Relaxed structures: Pt4Ni3Cu9

One point defect at a time was put into Pt4Ni3Cu9: Ni vacancy (next to 7 Cu, 1 Ni and 4 Pt); Pt vacancy (next to 10 Cu and 2 Ni). The perfect cell has 32 atoms. Its lattice was held, and the atoms relaxed.

Pt4Ni3Cu9 (Amm2), spin-polarized, relaxed in r2SCAN:
{"group": "Amm2", "cell": {"a": 3.673, "b": 7.358, "c": 14.655}, "sites": [["Cu", "2a", 0, 0, 0.124], ["Cu", "2a", 0, 0, 0.3751], ["Cu", "2a", 0, 0, 0.6258], ["Cu", "2a", 0, 0, 0.8755], ["Cu", "2b", 0.5, 0, 0.0002], ["Cu", "2b", 0.5, 0, 0.2476], ["Cu", "2b", 0.5, 0, 0.7501], ["Cu", "4e", 0.5, 0.2476, 0.3753], ["Ni", "2b", 0.5, 0, 0.5053], ["Ni", "4e", 0.5, 0.2459, 0.6234], ["Pt", "4d", 0, 0.2476, 0.5005], ["Pt", "4d", 0, 0.2493, 0.2491]]}

Pt4Ni3Cu9 (Amm2), spin-polarized, relaxed in PBEsol:
{"group": "Amm2", "cell": {"a": 3.636, "b": 7.344, "c": 14.558}, "sites": [["Cu", "2a", 0, 0, 0.0011], ["Cu", "2a", 0, 0, 0.2479], ["Cu", "2a", 0, 0, 0.7494], ["Cu", "2b", 0.5, 0, 0.1244], ["Cu", "2b", 0.5, 0, 0.3751], ["Cu", "2b", 0.5, 0, 0.6251], ["Cu", "2b", 0.5, 0, 0.8757], ["Cu", "4d", 0, 0.2483, 0.3754], ["Ni", "2a", 0, 0, 0.5025], ["Ni", "4d", 0, 0.2479, 0.624], ["Pt", "4e", 0.5, 0.2474, 0.5008], ["Pt", "4e", 0.5, 0.2499, 0.7492]]}

A neutral Ni vacancy (next to 7 Cu, 1 Ni and 4 Pt) in Pt4Ni3Cu9 (Amm2), 32-atom cell, spin-polarized, relaxed in r2SCAN:
31
Lattice="7.3462 0 0 0 -7.3583 0 -3.6731 3.6792 -7.3275" pbc="T T T"
Cu -0.002 -3.681 -5.504
Cu 3.675 -3.681 -5.504
Cu -1.837 -1.826 -5.492
Cu 1.837 -1.83 -5.467
Cu -0.005 0.002 -5.494
Cu 3.678 0.002 -5.494
Cu -1.837 1.826 -5.542
Cu 1.837 1.823 -5.499
Cu -1.837 -3.665 -3.665
Pt -0.013 -5.521 -3.65
Pt 3.686 -5.521 -3.65
Cu 1.837 -3.681 -3.647
Pt -0.017 -1.832 -3.627
Pt 3.69 -1.832 -3.627
Cu 1.837 0.006 -3.613
Cu 5.51 -0.005 -3.637
Ni 1.837 -5.481 -1.809
Ni 5.51 -5.481 -1.803
Cu -0.027 -3.667 -1.845
Cu 3.7 -3.667 -1.845
Ni 1.837 -1.87 -1.807
Cu -0.012 -0.007 -1.818
Cu 3.685 -0.007 -1.818
Ni 1.837 -3.677 -0.096
Pt 0 -5.505 -0.005
Pt 3.673 -5.505 -0.005
Ni 5.51 -3.703 -0.036
Pt 3.715 -1.863 -0.041
Pt 7.304 -1.863 -0.041
Cu 1.837 -0.009 -0.026
Cu 5.51 -0.004 -0.007

A neutral Ni vacancy (next to 7 Cu, 1 Ni and 4 Pt) in Pt4Ni3Cu9 (Amm2), 32-atom cell, spin-polarized, relaxed in PBEsol:
31
Lattice="7.2714 0 0 0 -7.344 0 -3.6357 3.672 -7.2792" pbc="T T T"
Cu -0.001 -3.671 -5.471
Cu 3.636 -3.671 -5.471
Cu -1.818 -1.823 -5.458
Cu -0.005 0.001 -5.462
Cu 3.641 0.001 -5.462
Cu -1.818 1.824 -5.516
Cu 1.818 1.824 -5.461
Cu 1.818 -1.824 -5.428
Pt -0.013 -5.507 -3.632
Pt 3.648 -5.507 -3.632
Cu 1.818 -3.669 -3.61
Cu 5.454 -3.668 -3.637
Pt -0.03 -1.835 -3.594
Pt 3.666 -1.835 -3.594
Cu 1.818 -0.002 -3.595
Cu 5.454 0 -3.615
Ni 1.818 -5.491 -1.813
Ni 5.454 -5.492 -1.804
Cu -0.024 -3.667 -1.821
Cu 3.66 -3.667 -1.821
Ni 1.818 -1.853 -1.801
Cu -0.009 -0.002 -1.811
Cu 3.645 -0.002 -1.811
Ni 1.818 -3.661 -0.06
Cu 5.454 -7.334 -0.014
Pt 0.003 -5.491 -0.012
Pt 3.633 -5.491 -0.012
Ni 5.454 -3.693 0
Pt 3.691 -1.855 -0.048
Pt 7.216 -1.855 -0.048
Cu 1.818 -0.012 -0.036

A neutral Pt vacancy (next to 10 Cu and 2 Ni) in Pt4Ni3Cu9 (Amm2), 32-atom cell, spin-polarized, relaxed in r2SCAN:
31
Lattice="7.3462 0 0 0 -7.3583 0 -3.6731 3.6792 -7.3275" pbc="T T T"
Pt 3.673 -1.823 -7.315
Cu 0 -3.673 -5.498
Cu 3.673 -3.654 -5.469
Cu -1.876 -1.823 -5.457
Cu 1.876 -1.823 -5.457
Cu 0 -0.005 -5.495
Cu 3.673 -0.024 -5.462
Cu -1.844 1.821 -5.502
Cu 1.844 1.821 -5.502
Pt 3.673 -5.522 -3.651
Cu 1.868 -3.645 -3.66
Cu 5.478 -3.645 -3.66
Pt 0 -1.834 -3.652
Pt 0 1.835 -3.653
Cu 1.871 -0.035 -3.628
Cu 5.476 -0.035 -3.628
Cu 3.673 -3.626 -1.891
Cu 3.673 -0.045 -1.861
Ni 1.85 -5.49 -1.812
Ni 5.496 -5.49 -1.812
Cu 0 -3.685 -1.849
Ni 1.849 -1.867 -1.834
Ni 5.497 -1.867 -1.834
Cu 0 0.003 -1.823
Ni 1.838 -3.683 -0.068
Ni 5.508 -3.683 -0.068
Pt 3.673 -5.497 -0.008
Pt 0 -1.861 -0.021
Pt 3.673 -1.855 -0.029
Cu 1.837 0.002 -0.003
Cu 5.509 0.002 -0.003

A neutral Pt vacancy (next to 10 Cu and 2 Ni) in Pt4Ni3Cu9 (Amm2), 32-atom cell, spin-polarized, relaxed in PBEsol:
31
Lattice="7.2714 0 0 0 -7.344 0 -3.6357 3.672 -7.2792" pbc="T T T"
Cu 0 -3.661 -5.464
Cu 0 -0.01 -5.455
Cu -1.828 1.826 -5.464
Cu 1.828 1.826 -5.464
Cu 3.636 -3.647 -5.441
Cu -1.861 -1.823 -5.421
Cu 1.861 -1.823 -5.421
Cu 3.636 -0.022 -5.432
Pt 0 -5.507 -3.631
Pt 3.636 -5.507 -3.627
Cu 1.855 -3.632 -3.626
Cu 5.417 -3.632 -3.626
Pt 0 -1.836 -3.626
Cu 1.855 -0.039 -3.609
Cu 5.417 -0.039 -3.609
Cu 3.636 -3.626 -1.861
Cu 3.636 -0.048 -1.851
Ni 1.834 -5.497 -1.814
Ni 5.438 -5.497 -1.814
Cu 0 -3.673 -1.827
Ni 1.847 -1.852 -1.835
Ni 5.425 -1.852 -1.835
Cu 0 0.001 -1.819
Pt 0 -5.49 0
Pt 3.636 -5.487 -0.013
Ni 1.817 -3.674 -0.027
Ni 5.454 -3.674 -0.027
Pt 0 -1.854 -0.026
Pt 3.636 -1.856 -0.024
Cu 1.819 0.002 -0.016
Cu 5.452 0.002 -0.016
